Relaxed structures from a DFT study of interstitial Mo in ZrO2 (P21/c)

They can include metastable forms and reference structures, such as a clean host or a free molecule. Learned potentials proposed many of the starting structures, and made any amorphous part.

A periodic cell (MoO96Zr48, charge +6), relaxed in r2SCAN:
145
Lattice="-4.2916 10.4506 -5.2504 -4.2916 -10.4506 -5.2504 -6.8758 0 10.5295" pbc="T T T"
Zr -8.063 0.183 -8.839
O -8.838 -1.341 -7.737
O -6.911 -4.329 -7.074
O -6.98 0.856 -7.132
Zr -10.451 -0.211 -6.708
Zr -8.102 2.435 -6.361
Zr -8.096 -2.828 -6.349
O -6.37 -1.72 -6.134
O -6.351 3.488 -6.085
O -4.491 1.293 -5.464
O -4.53 -3.96 -5.362
O -9.652 1.27 -5.374
O -4.505 6.517 -5.361
O -4.552 -9.15 -5.316
O -9.213 -1.276 -5.171
O -7.292 1.749 -4.488
O -7.362 -3.467 -4.44
O -7.383 6.968 -4.424
Zr -5.697 -7.59 -4.157
Zr -10.722 -2.522 -4.24
Zr -5.598 -2.419 -4.161
Zr -5.581 2.853 -4.163
Zr -5.691 8.032 -4.145
Zr -8.388 0.209 -3.857
Zr -8.526 -5.034 -3.739
Zr -3.421 -4.993 -3.715
Zr -3.37 0.207 -3.729
Zr -8.533 5.419 -3.728
Zr -3.373 5.458 -3.717
O -6.723 -0.855 -3.492
O -6.794 4.341 -3.457
O -6.799 -6.063 -3.436
O -11.98 -0.968 -3.433
O -10.049 1.304 -2.825
O -4.946 1.348 -2.766
O -5.11 -9.06 -2.688
O -10.098 -3.926 -2.736
O -4.971 -3.881 -2.731
O -4.951 6.577 -2.74
O -9.469 -1.469 -2.629
O -4.475 -6.564 -2.529
O -4.453 -1.346 -2.517
O -9.633 3.845 -2.523
O -4.452 3.899 -2.527
Zr -10.878 -0.29 -1.952
O -7.78 -4.395 -1.792
O -2.641 -4.359 -1.802
O -7.807 0.828 -1.848
O -2.635 0.865 -1.795
O -7.787 6.072 -1.813
Zr -6.034 5.015 -1.559
Zr -6.03 -5.458 -1.512
Zr -6.027 -0.219 -1.53
O -12.911 0.798 -1.451
Zr -8.86 2.433 -1.158
Zr -8.865 -2.901 -1.094
Zr -3.825 -2.827 -1.11
Zr -3.837 2.393 -1.112
Zr -8.988 7.584 -1.115
O -7.249 -6.993 -0.803
O -2.072 -1.769 -0.829
O -7.236 -1.728 -0.803
O -7.211 3.463 -0.839
O -2.095 3.486 -0.828
O -7.259 8.668 -0.814
O -12.439 -1.394 -0.644
O -10.717 1.218 -0.257
O -5.401 -3.965 -0.105
O -10.532 -3.927 -0.092
O -5.427 1.266 -0.118
O -10.546 6.489 -0.082
O -5.379 6.477 -0.127
O -10.038 -6.482 0.135
O -4.903 -6.502 0.099
O -4.903 -1.272 0.116
O -10.174 -1.186 0.1
O -10.041 3.962 0.121
O -4.932 3.953 0.113
Mo -12.26 0.26 0.318
O -8.214 -3.477 0.835
O -13.338 -3.404 0.828
O -8.308 1.75 0.776
O -3.118 1.769 0.834
O -8.19 6.923 0.788
O -8.224 -8.772 0.922
O -13.383 1.612 0.852
Zr -6.486 -7.632 1.063
Zr -6.432 -2.427 1.109
Zr -6.479 2.824 1.118
Zr -11.528 -2.602 1.16
Zr -11.566 3.041 1.15
Zr -9.276 0.163 1.547
Zr -4.273 0.219 1.525
Zr -9.333 -5.04 1.553
Zr -9.354 5.487 1.56
O -12.889 -0.812 1.712
O -7.659 -6.133 1.844
O -2.501 -0.819 1.801
O -7.658 -0.916 1.85
O -7.687 4.324 1.854
O -12.839 4.356 1.851
O -11.231 1.1 2.094
O -5.826 -3.915 2.525
O -5.888 1.335 2.524
O -10.933 -3.945 2.557
O -10.962 6.554 2.558
O -10.583 -1.396 2.739
O -5.335 3.858 2.74
O -10.496 -6.562 2.761
O -5.358 -1.36 2.754
O -10.484 3.822 2.774
O -10.467 9.106 2.777
O -8.772 0.86 3.434
O -8.622 -4.363 3.47
O -3.587 0.835 3.497
O -8.582 6.22 3.461
Zr -6.901 -5.44 3.733
Zr -6.877 5.022 3.717
Zr -12.101 -5.43 3.762
Zr -12.063 -0.204 3.792
Zr -6.912 -0.231 3.76
Zr -12.089 5.028 3.779
Zr -9.927 -7.939 4.159
Zr -9.815 -2.839 4.189
Zr -4.707 2.399 4.173
Zr -9.896 7.623 4.176
Zr -9.738 2.47 4.27
O -8.137 -6.966 4.515
O -8.109 -1.73 4.466
O -8.058 3.518 4.492
O -6.281 1.26 5.178
O -10.914 -6.507 5.381
O -10.924 -1.259 5.381
O -5.777 -1.265 5.38
O -10.9 3.991 5.389
O -10.951 9.207 5.412
O -9.089 -3.481 6.108
O -9.06 1.78 6.134
Zr -7.365 -2.413 6.38
Zr -7.317 2.857 6.401
Zr -5.181 0.17 6.756
O -8.491 -0.841 7.084
O -8.503 4.397 7.07
O -6.59 1.351 7.826
Zr -7.807 -0.218 9.018

A periodic cell (MoO96Zr48, charge +1, atomic moments summing to 0.9 μB), relaxed in r2SCAN:
145
Lattice="-4.2916 10.4506 -5.2504 -4.2916 -10.4506 -5.2504 -6.8758 0 10.5295" pbc="T T T"
Zr -7.692 0.209 -8.979
O -8.774 -1.339 -7.762
O -6.935 -4.342 -7.061
O -6.904 0.915 -7.084
Zr -10.345 -0.204 -6.782
Zr -8.118 -2.825 -6.352
Zr -8.115 2.397 -6.349
O -6.389 -1.729 -6.059
O -6.426 3.515 -5.973
O -4.542 -9.163 -5.371
O -4.523 -3.954 -5.369
O -9.683 1.277 -5.37
O -4.543 1.27 -5.353
O -4.528 6.497 -5.395
O -9.199 -1.255 -5.133
O -7.338 6.967 -4.456
O -7.368 -3.476 -4.432
O -7.367 1.734 -4.425
Zr -5.621 8.063 -4.156
Zr -5.667 -7.624 -4.142
Zr -10.765 -2.369 -4.14
Zr -5.639 -2.386 -4.15
Zr -5.632 2.826 -4.116
Zr -8.505 5.444 -3.764
Zr -3.494 -5.059 -3.678
Zr -8.555 -4.996 -3.726
Zr -8.547 0.223 -3.719
Zr -3.409 0.231 -3.725
Zr -3.395 5.451 -3.726
O -6.829 -6.08 -3.45
O -11.975 -0.869 -3.414
O -6.815 -0.864 -3.433
O -6.803 4.353 -3.416
O -4.96 -9.107 -2.745
O -10.139 -3.871 -2.729
O -4.996 -3.869 -2.739
O -10.122 1.341 -2.73
O -4.975 1.341 -2.723
O -4.969 6.575 -2.746
O -4.548 -6.573 -2.488
O -9.642 -1.333 -2.497
O -4.484 -1.339 -2.516
O -9.593 3.852 -2.544
O -4.485 3.884 -2.496
O -2.644 -4.363 -1.818
O -7.816 -4.345 -1.81
O -7.793 0.887 -1.793
O -2.648 0.878 -1.802
O -12.889 0.989 -1.836
O -7.781 6.11 -1.819
Zr -6.092 -5.432 -1.511
Zr -11.218 -0.206 -1.516
Zr -6.057 -0.22 -1.519
Zr -6.059 5.015 -1.512
Zr -8.986 -2.827 -1.095
Zr -3.812 -2.826 -1.119
Zr -8.962 2.39 -1.096
Zr -3.832 2.401 -1.097
Zr -8.935 7.649 -1.131
O -7.247 -6.966 -0.819
O -12.427 -1.701 -0.785
O -7.255 -1.728 -0.817
O -2.081 -1.732 -0.827
O -7.269 3.513 -0.787
O -2.111 3.488 -0.821
O -7.225 8.73 -0.817
O -10.563 -3.946 -0.093
O -5.382 -3.948 -0.139
O -10.548 1.277 -0.099
O -5.413 1.268 -0.106
O -5.401 6.506 -0.11
O -10.074 -6.485 0.126
O -4.923 -6.488 0.11
O -10.079 -1.264 0.131
O -4.911 -1.266 0.105
O -10.188 4.038 0.145
O -4.929 3.96 0.124
O -8.197 -8.73 0.783
O -13.387 -3.469 0.832
O -8.203 -3.509 0.791
O -13.349 1.638 0.753
O -3.09 1.744 0.819
O -8.235 1.752 0.829
Mo -11.892 5.322 0.774
O -8.197 6.997 0.8
Zr -6.472 -7.636 1.086
Zr -11.656 -2.381 1.127
Zr -6.484 -2.392 1.077
Zr -6.48 2.82 1.113
Zr -11.646 2.687 1.151
Zr -9.427 -4.99 1.529
Zr -9.381 0.205 1.545
Zr -4.254 0.214 1.522
Zr -9.296 5.472 1.561
O -7.722 -6.165 1.8
O -7.672 -0.885 1.826
O -2.516 -0.869 1.799
O -12.834 -0.885 1.859
O -7.656 4.322 1.856
O -13.046 4.077 2.013
O -5.774 -3.869 2.439
O -11.041 6.546 2.403
O -10.992 -3.876 2.531
O -5.828 1.341 2.52
O -10.95 1.294 2.569
O -5.344 -1.336 2.733
O -10.507 -6.545 2.768
O -10.494 -1.353 2.764
O -10.547 3.865 2.798
O -5.342 3.885 2.754
O -10.493 9.124 2.758
O -8.61 -4.252 3.378
O -3.497 0.875 3.431
Zr -6.845 -5.397 3.545
O -8.627 0.894 3.453
O -8.658 6.117 3.466
Zr -6.911 -0.198 3.734
Zr -12.093 -5.439 3.759
Zr -12.075 -0.223 3.765
Zr -12.102 4.957 3.811
Zr -6.902 5.003 3.761
Zr -4.681 2.394 4.148
Zr -9.848 -8.023 4.184
Zr -9.848 -2.826 4.154
Zr -9.831 2.393 4.186
Zr -9.836 7.636 4.171
O -8.131 -1.688 4.489
O -8.118 3.509 4.468
O -8.232 -6.716 4.615
O -6.245 -3.857 5.045
O -6.264 1.298 5.153
O -10.984 -6.506 5.404
O -10.923 -1.274 5.397
O -5.751 -1.21 5.362
O -10.943 3.952 5.416
O -10.927 9.189 5.383
O -9.049 -3.545 6.135
O -9.087 1.749 6.102
Zr -7.319 -2.258 6.357
Zr -7.357 2.844 6.379
Zr -5.097 0.268 6.79
O -8.547 -0.842 7.097
O -8.541 4.366 7.085
O -6.682 1.362 7.791
Zr -7.79 -0.193 9.013

A periodic cell (MoO96Zr48, charge +3, atomic moments summing to 0.9 μB), relaxed in r2SCAN:
145
Lattice="-4.2916 10.4506 -5.2504 -4.2916 -10.4506 -5.2504 -6.8758 0 10.5295" pbc="T T T"
Zr -7.894 0.185 -8.891
O -8.827 -1.348 -7.747
O -6.924 -4.353 -7.052
O -6.972 0.835 -7.065
Zr -10.407 -0.22 -6.74
Zr -8.11 2.4 -6.354
Zr -8.113 -2.84 -6.347
O -6.385 -1.752 -6.071
O -6.37 3.478 -6.072
O -9.676 1.265 -5.376
O -4.503 1.277 -5.44
O -4.54 6.495 -5.353
O -4.552 -9.183 -5.334
O -4.538 -3.969 -5.35
O -9.206 -1.275 -5.164
O -7.326 1.74 -4.456
O -7.374 -3.483 -4.42
O -7.389 6.964 -4.418
Zr -10.74 -2.466 -4.2
Zr -5.668 -7.613 -4.142
Zr -5.622 -2.417 -4.139
Zr -5.616 2.834 -4.15
Zr -5.676 8.036 -4.136
Zr -8.46 0.205 -3.802
Zr -8.54 -5.029 -3.724
Zr -3.416 -5 -3.711
Zr -3.384 0.204 -3.719
Zr -8.546 5.428 -3.72
Zr -3.397 5.429 -3.701
O -11.967 -0.922 -3.487
O -6.766 -0.868 -3.455
O -6.811 -6.087 -3.424
O -6.809 4.341 -3.443
O -10.045 1.331 -2.819
O -4.957 1.337 -2.754
O -5.046 -9.089 -2.709
O -10.123 -3.923 -2.731
O -4.98 -3.891 -2.721
O -4.966 6.566 -2.728
O -9.527 -1.443 -2.588
O -4.483 -6.575 -2.511
O -4.473 -1.353 -2.5
O -9.641 3.869 -2.508
O -4.483 3.874 -2.503
O -7.792 -4.375 -1.784
O -2.654 -4.366 -1.785
Zr -11.015 -0.226 -1.81
O -7.792 0.858 -1.823
O -2.641 0.861 -1.788
O -7.801 6.076 -1.802
Zr -6.045 -5.464 -1.505
Zr -6.049 -0.219 -1.518
O -12.869 0.807 -1.531
Zr -6.058 5.004 -1.53
Zr -8.92 -2.879 -1.11
Zr -3.837 -2.834 -1.093
Zr -8.924 2.419 -1.133
Zr -3.832 2.383 -1.094
Zr -8.983 7.603 -1.102
O -7.253 -6.989 -0.799
O -2.101 -1.761 -0.817
O -7.265 -1.719 -0.789
O -7.234 3.485 -0.804
O -2.102 3.475 -0.802
O -7.242 8.667 -0.83
O -12.491 -1.582 -0.679
O -10.603 1.385 -0.219
O -5.422 -3.965 -0.098
O -10.546 -3.925 -0.095
O -5.416 1.265 -0.105
O -10.557 6.521 -0.087
O -5.394 6.48 -0.113
O -4.912 -6.502 0.112
O -4.927 -1.274 0.131
O -10.252 -1.12 0.125
O -10.05 4.013 0.127
O -4.923 3.953 0.127
O -10.056 -6.482 0.15
Mo -12.149 0.181 0.39
O -13.358 -3.538 0.827
O -8.243 -3.458 0.839
O -8.241 1.751 0.804
O -3.105 1.75 0.845
O -8.204 6.939 0.809
O -8.243 -8.727 0.914
O -13.396 1.73 0.884
Zr -6.49 -7.622 1.09
Zr -6.472 -2.412 1.118
Zr -6.479 2.834 1.124
Zr -11.612 2.99 1.115
Zr -11.62 -2.552 1.167
Zr -9.31 0.216 1.538
Zr -4.277 0.217 1.541
Zr -9.367 -5.021 1.56
Zr -9.375 5.477 1.554
O -7.657 -6.094 1.83
O -12.951 -0.99 1.84
O -2.535 -0.851 1.809
O -12.833 4.387 1.849
O -7.68 -0.897 1.853
O -7.687 4.329 1.861
O -11.233 1.09 2.161
O -5.829 -3.892 2.525
O -5.875 1.34 2.54
O -10.965 -3.949 2.563
O -10.973 6.546 2.552
O -10.49 -6.578 2.78
O -10.555 -1.407 2.768
O -5.375 -1.346 2.768
O -10.507 3.794 2.773
O -5.343 3.863 2.764
O -10.492 9.096 2.776
O -8.762 0.876 3.445
O -8.631 -4.336 3.465
O -3.559 0.846 3.493
O -8.616 6.155 3.463
Zr -6.906 -5.42 3.741
Zr -6.9 5.017 3.741
Zr -12.088 -5.456 3.775
Zr -12.085 -0.244 3.788
Zr -6.933 -0.223 3.768
Zr -12.092 5.016 3.775
Zr -9.873 -8.016 4.192
Zr -9.836 -2.841 4.193
Zr -4.705 2.39 4.186
Zr -9.868 7.615 4.2
Zr -9.767 2.458 4.271
O -8.135 -6.92 4.487
O -8.123 -1.721 4.478
O -8.079 3.509 4.51
O -6.283 1.261 5.183
O -10.925 -6.513 5.401
O -10.938 -1.27 5.404
O -5.782 -1.26 5.39
O -10.92 3.966 5.405
O -10.977 9.17 5.414
O -9.095 -3.478 6.118
O -9.066 1.755 6.14
Zr -7.364 -2.411 6.388
Zr -7.318 2.84 6.424
Zr -5.147 0.166 6.788
O -8.518 -0.858 7.095
O -8.532 4.339 7.112
O -6.609 1.334 7.832
Zr -7.803 -0.231 9.026

A periodic cell (MoO96Zr48, charge +5, atomic moments summing to 0.9 μB), relaxed in r2SCAN:
145
Lattice="-4.2916 10.4506 -5.2504 -4.2916 -10.4506 -5.2504 -6.8758 0 10.5295" pbc="T T T"
Zr -8.007 0.185 -8.855
O -8.827 -1.343 -7.743
O -6.918 -4.345 -7.062
O -6.975 0.855 -7.119
Zr -10.438 -0.217 -6.719
Zr -8.104 2.415 -6.355
Zr -8.102 -2.837 -6.348
O -6.377 -1.733 -6.119
O -6.366 3.486 -6.073
O -4.497 1.285 -5.457
O -4.535 -3.967 -5.358
O -9.665 1.267 -5.375
O -4.523 6.508 -5.357
O -4.55 -9.163 -5.317
O -9.208 -1.277 -5.168
O -7.304 1.738 -4.478
O -7.366 -3.474 -4.435
O -7.386 6.962 -4.425
Zr -5.689 -7.604 -4.157
Zr -10.729 -2.502 -4.228
Zr -5.606 -2.419 -4.154
Zr -5.6 2.844 -4.156
Zr -5.69 8.031 -4.141
Zr -8.421 0.206 -3.833
Zr -8.532 -5.033 -3.738
Zr -3.419 -4.998 -3.717
Zr -3.376 0.203 -3.724
Zr -8.54 5.42 -3.726
Zr -3.389 5.441 -3.707
O -11.975 -0.945 -3.479
O -6.749 -0.868 -3.474
O -6.804 -6.076 -3.434
O -6.805 4.336 -3.447
O -10.049 1.316 -2.826
O -4.951 1.339 -2.763
O -5.089 -9.076 -2.696
O -10.11 -3.926 -2.735
O -4.974 -3.889 -2.731
O -4.96 6.573 -2.733
O -9.512 -1.452 -2.605
O -4.475 -6.577 -2.528
O -4.463 -1.351 -2.512
O -9.64 3.854 -2.514
O -4.47 3.885 -2.516
Zr -10.957 -0.251 -1.921
O -7.782 -4.383 -1.791
O -2.646 -4.362 -1.799
O -7.799 0.847 -1.838
O -2.637 0.864 -1.793
O -7.796 6.071 -1.809
Zr -6.034 -5.464 -1.513
Zr -6.035 -0.22 -1.527
O -12.878 0.792 -1.504
Zr -6.048 5.009 -1.545
Zr -8.883 -2.893 -1.109
Zr -3.832 -2.832 -1.105
Zr -8.886 2.427 -1.146
Zr -3.838 2.386 -1.105
Zr -8.989 7.588 -1.11
O -7.253 -6.991 -0.804
O -2.085 -1.765 -0.822
O -7.257 -1.714 -0.794
O -7.225 3.475 -0.818
O -2.102 3.48 -0.815
O -7.251 8.659 -0.828
O -12.479 -1.485 -0.653
O -10.669 1.323 -0.232
O -5.413 -3.965 -0.106
O -10.54 -3.908 -0.098
O -5.423 1.264 -0.112
O -10.551 6.5 -0.084
O -5.385 6.477 -0.122
O -10.048 -6.474 0.139
O -4.908 -6.504 0.102
O -4.916 -1.274 0.121
O -10.265 -1.102 0.12
O -4.927 3.95 0.118
O -10.048 3.983 0.13
Mo -12.185 0.221 0.324
O -13.355 -3.471 0.838
O -8.232 -3.463 0.831
O -13.368 1.617 0.81
O -8.275 1.753 0.791
O -3.114 1.756 0.837
O -8.198 6.93 0.799
O -8.236 -8.747 0.92
Zr -6.491 -7.623 1.072
Zr -6.449 -2.422 1.111
Zr -6.476 2.829 1.122
Zr -11.581 3.021 1.135
Zr -11.579 -2.594 1.17
Zr -4.279 0.215 1.533
Zr -9.347 -5.03 1.556
Zr -9.28 0.193 1.555
Zr -9.365 5.485 1.559
O -12.888 -0.88 1.731
O -7.659 -6.112 1.836
O -2.518 -0.836 1.809
O -7.67 -0.913 1.857
O -7.688 4.328 1.861
O -12.846 4.351 1.855
O -11.23 1.086 2.112
O -5.83 -3.907 2.521
O -5.883 1.337 2.532
O -10.951 -3.955 2.559
O -10.969 6.548 2.557
O -10.493 -6.569 2.764
O -10.576 -1.411 2.756
O -5.367 -1.356 2.76
O -10.495 3.806 2.774
O -5.34 3.863 2.75
O -10.477 9.101 2.779
O -8.768 0.867 3.447
O -8.626 -4.348 3.463
O -3.576 0.839 3.497
O -8.598 6.195 3.464
Zr -6.907 -5.43 3.736
Zr -6.889 5.023 3.728
Zr -12.096 -5.446 3.768
Zr -12.071 -0.219 3.784
Zr -6.92 -0.231 3.768
Zr -12.093 5.021 3.777
Zr -9.904 -7.973 4.164
Zr -9.825 -2.843 4.193
Zr -4.709 2.395 4.178
Zr -9.885 7.619 4.192
Zr -9.75 2.47 4.279
O -8.14 -6.941 4.505
O -8.119 -1.726 4.475
O -8.067 3.517 4.503
O -6.285 1.261 5.18
O -10.919 -6.515 5.387
O -10.931 -1.264 5.39
O -5.782 -1.266 5.383
O -10.912 3.978 5.397
O -10.964 9.196 5.417
O -9.088 -3.486 6.111
O -9.062 1.767 6.14
Zr -7.366 -2.417 6.384
Zr -7.319 2.852 6.411
Zr -5.173 0.167 6.763
O -8.503 -0.853 7.092
O -8.521 4.365 7.093
O -6.598 1.342 7.83
Zr -7.809 -0.226 9.022

A periodic cell (MoO48Zr24, charge +4), relaxed in r2SCAN:
73
Lattice="6.0144 -5.2253 -5.2696 6.0144 5.2253 -5.2696 3.4302 0 10.5104" pbc="T T T"
O 8.491 0.841 -7.089
Zr 10.269 -0.209 -6.775
Zr 7.426 -2.832 -6.333
Zr 7.45 2.399 -6.339
O 9.115 -1.735 -6.045
O 10.879 1.242 -5.357
O 11.441 -1.293 -5.135
O 6.253 -1.157 -5.1
O 6.189 4.02 -5.138
O 8.14 -3.49 -4.432
O 7.961 1.735 -4.43
Zr 9.855 -2.417 -4.142
Zr 9.81 2.796 -4.138
Zr 12.021 0.183 -3.714
Zr 6.976 0.14 -3.603
O 8.666 -0.896 -3.384
O 5.349 1.33 -2.798
O 10.484 1.307 -2.75
O 5.317 -3.899 -2.718
O 5.82 -1.365 -2.478
O 10.956 -1.387 -2.476
O 5.805 3.867 -2.506
O 7.659 -4.356 -1.825
O 2.526 0.858 -1.789
O 12.861 0.893 -1.846
O 7.641 0.848 -1.68
Zr 4.266 -0.227 -1.507
Zr 9.376 -0.244 -1.488
Zr 14.606 -0.057 -1.478
Zr 6.467 -2.871 -1.077
Zr 6.439 2.443 -1.131
O 8.199 3.487 -0.872
O 8.198 -1.771 -0.762
O 3.074 -1.739 -0.779
O 10.137 1.247 -0.172
O 4.995 1.261 -0.09
O 5.369 -1.305 0.123
O 10.493 -1.292 0.156
O 7.218 -3.581 0.831
O 12.385 1.736 0.809
Zr 9.171 2.832 0.795
Zr 8.887 -2.44 1.149
O 7.301 1.798 1.109
Zr 6.002 0.13 1.51
Zr 0.903 0.237 1.546
Zr 11.264 0.185 1.511
O 2.618 -0.891 1.805
O 12.941 -0.895 1.779
O 7.723 -0.933 1.89
O 7.71 4.142 1.963
O 9.553 1.256 2.433
O 9.639 -3.942 2.541
O 4.472 1.306 2.556
O 4.966 -1.363 2.705
O 9.946 3.72 2.739
O 10.112 -1.399 2.761
Mo 8.014 2.396 2.949
O 6.793 0.952 3.429
Zr 3.366 -0.201 3.672
Zr 8.593 -0.388 3.764
Zr 5.679 -2.838 4.104
Zr 5.348 2.399 4.289
O 7.264 3.54 4.386
O 7.368 -1.759 4.484
O 8.932 1.536 4.745
O 9.236 -3.863 5.181
O 3.939 1.246 5.202
O 4.64 -1.187 5.284
O 6.336 1.744 6.06
Zr 8.099 -2.401 6.413
Zr 8.116 2.832 6.378
Zr 5.234 0.234 6.8
O 6.895 -0.905 7.126

A periodic cell (MoO48Zr24, charge +2, atomic moments summing to 1.8 μB), relaxed in r2SCAN:
73
Lattice="6.0144 -5.2253 -5.2696 6.0144 5.2253 -5.2696 3.4302 0 10.5104" pbc="T T T"
O 8.531 0.847 -6.97
Zr 10.261 -0.255 -6.754
Zr 7.342 2.42 -6.36
Zr 7.36 -2.883 -6.345
O 9.085 -1.793 -6.05
O 11.003 1.243 -5.434
O 6.25 -1.316 -5.14
O 11.357 -1.293 -5.108
O 6.308 3.918 -5.114
O 8.108 -3.58 -4.433
O 8.156 1.763 -4.183
Zr 9.806 -2.454 -4.121
Zr 4.716 2.798 -4.125
Zr 6.889 0.123 -3.732
Zr 12.118 0.185 -3.741
O 8.634 -0.929 -3.424
O 5.357 -3.938 -2.758
O 10.5 1.28 -2.828
O 5.336 1.295 -2.729
O 5.834 -1.404 -2.567
O 11.009 -1.409 -2.511
O 5.798 3.849 -2.479
Mo 8.711 2.34 -2.21
O 7.733 -4.369 -1.845
O 2.534 0.843 -1.811
O 12.812 0.844 -1.82
O 7.577 0.694 -1.697
Zr 4.274 -0.23 -1.572
Zr 9.44 -0.365 -1.525
Zr 14.566 -0.22 -1.519
Zr 6.559 -2.868 -1.157
Zr 6.314 2.392 -0.985
O 8.304 -1.861 -0.827
O 3.084 -1.755 -0.82
O 8.063 3.618 -0.759
O 9.785 1.497 -0.44
O 4.835 1.213 -0.056
O 5.529 -1.233 0.012
O 10.566 -1.175 0.134
O 7.249 -3.489 0.825
O 12.279 1.717 0.786
Zr 4.04 -2.399 0.906
O 7.211 1.785 0.852
Zr 8.991 -2.422 1.127
Zr 8.973 2.837 1.138
Zr 6.108 0.204 1.533
Zr 0.905 0.166 1.57
Zr 11.271 0.151 1.612
O 7.845 -0.864 1.803
O 7.812 4.349 1.832
O 12.955 -0.906 1.851
O 2.658 -1.06 1.957
O 9.64 -3.91 2.529
O 9.67 1.327 2.47
O 4.511 1.305 2.557
O 5.071 -1.35 2.675
O 10.145 -1.382 2.766
O 10.128 3.854 2.761
O 6.858 0.864 3.46
Zr 8.574 -0.246 3.732
Zr 3.479 -0.152 3.759
Zr 5.662 -2.818 4.123
Zr 5.699 2.376 4.177
O 7.378 -1.764 4.438
O 7.405 3.476 4.479
O 9.192 -3.996 5.159
O 9.29 1.245 5.152
O 4.112 1.307 5.188
O 4.513 -1.25 5.368
O 6.427 1.72 6.093
Zr 8.093 -2.449 6.35
Zr 5.216 0.214 6.798
O 6.923 -0.921 7.061

A periodic cell (MoO48Zr24, charge +2, atomic moments summing to 1.8 μB), relaxed in r2SCAN:
73
Lattice="6.0144 -5.2253 -5.2696 6.0144 5.2253 -5.2696 3.4302 0 10.5104" pbc="T T T"
O 8.524 0.86 -7.125
Zr 10.201 -0.257 -6.823
Zr 7.314 -2.856 -6.373
Zr 7.327 2.364 -6.409
O 9.071 -1.787 -6.09
O 10.925 1.173 -5.404
O 11.402 -1.347 -5.177
O 6.265 3.915 -5.174
O 6.255 -1.309 -5.118
O 8.139 -3.569 -4.507
O 8.131 1.664 -4.536
Zr 9.807 -2.423 -4.175
Zr 9.796 2.778 -4.155
Zr 6.926 0.227 -3.807
Zr 12.125 0.157 -3.78
O 8.66 -0.922 -3.456
O 5.337 -3.875 -2.765
O 5.387 1.344 -2.789
O 10.563 1.302 -2.805
O 11.033 -1.379 -2.561
O 5.788 3.913 -2.565
O 5.929 -1.267 -2.332
O 7.866 1.053 -1.969
O 7.681 -4.363 -1.881
O 12.856 0.85 -1.877
O 2.468 0.867 -1.859
Zr 4.089 -0.238 -1.574
Zr 9.571 -0.217 -1.633
Zr 6.468 2.508 -1.167
Zr 6.441 -2.998 -1.119
O 3.062 -1.776 -0.808
O 8.192 -1.649 -0.843
Mo 6.795 -0.143 -0.663
O 8.16 3.543 -0.75
O 5.031 1.131 -0.159
O 10.114 1.234 -0.17
O 10.532 -1.312 0.081
O 5.409 -1.404 0.213
O 7.353 1.445 0.648
O 7.302 -3.59 0.727
O 12.413 1.691 0.774
Zr 8.98 -2.429 1.12
Zr 8.981 2.762 1.071
Zr 0.899 0.183 1.489
Zr 11.207 0.178 1.489
Zr 5.963 0.143 1.742
O 2.599 -0.955 1.841
O 12.908 -0.921 1.789
O 7.76 4.205 1.836
O 7.729 -1.008 1.88
O 9.61 -3.916 2.489
O 9.624 1.291 2.476
O 4.429 1.353 2.555
O 10.118 -1.372 2.729
O 10.127 3.848 2.709
O 4.899 -1.389 2.811
O 6.845 0.89 3.472
Zr 8.558 -0.254 3.725
Zr 8.547 4.953 3.712
Zr 3.356 -0.245 3.765
Zr 5.665 -2.869 4.14
Zr 5.624 2.38 4.183
O 7.36 -1.758 4.451
O 7.338 3.481 4.457
O 9.196 -3.989 5.123
O 9.214 1.238 5.104
O 4.033 1.24 5.15
O 4.516 -1.32 5.382
O 6.37 1.7 6.071
Zr 8.083 -2.448 6.327
Zr 8.097 2.806 6.333
Zr 5.155 0.187 6.741
O 6.949 -0.902 7.051
